Computed properties of Sn3P4 (P63/m)

Sn3P4 was modelled from Si3N4 (P63/m) by replacing Si by Sn, then replacing N by P.

Method
We optimised the atoms and lattice with plane-wave PBE, keeping the symmetry. For comparison we relaxed it with the machine-learned potential PET-OMat-S and r2SCAN.

Computing times, on virtual CPUs of a shared Intel Xeon (Granite Rapids) server
Method | k-points | One run
PBE | 4×4×9 | 2.2 min on 1 CPU
r2SCAN | 4×4×9 | 3.2 min on 2 CPUs
PET-OMat-S | n/a | under 1 s on 1 CPU
One run is the wall time to compute the 14-atom cell from scratch, at fixed geometry with those k-points, plus any analysis of its bands, orbitals and charges, which differs between methods.

A machine-learned potential finds that this structure, once disturbed, distorts and gains at least 25 meV per atom. The formation energy's elemental references include orthorhombic P.

Structure
data_Sn3P4
_symmetry_space_group_name_H-M 'P63/m'
_symmetry_Int_Tables_number 176
_cell_length_a 10.881
_cell_length_b 10.881
_cell_length_c 4.13
_cell_angle_alpha 90
_cell_angle_beta 90
_cell_angle_gamma 120
loop_
_atom_site_label
_atom_site_fract_x
_atom_site_fract_y
_atom_site_fract_z
P1 0.6667 0.3333 0.25
P2 0.0321 0.3907 0.25
Sn1 0.3999 0.2221 0.25

Sn has 4 P at 2.53 to 2.58 Å.

Properties
Formation energy (eV/atom): PBE gives 0.236, PET-OMat-S gives 0.234, r2SCAN gives 0.236
Volume per atom (Å³): PBE gives 30.25, PET-OMat-S gives 30.00, r2SCAN gives 29.57
Bulk modulus (GPa): PBE gives 39, PET-OMat-S gives 36
Shear modulus (GPa): PBE gives 14, PET-OMat-S gives 14
Highest TO phonon at Γ (cm⁻¹): PBE gives 357, PET-OMat-S gives 355

It has no band gap in PBE.

Stability
At 0 K, PBE finds it unstable, with imaginary vibration at the zone centre (down to 146i cm⁻¹). In PBE it is unstable against its elements.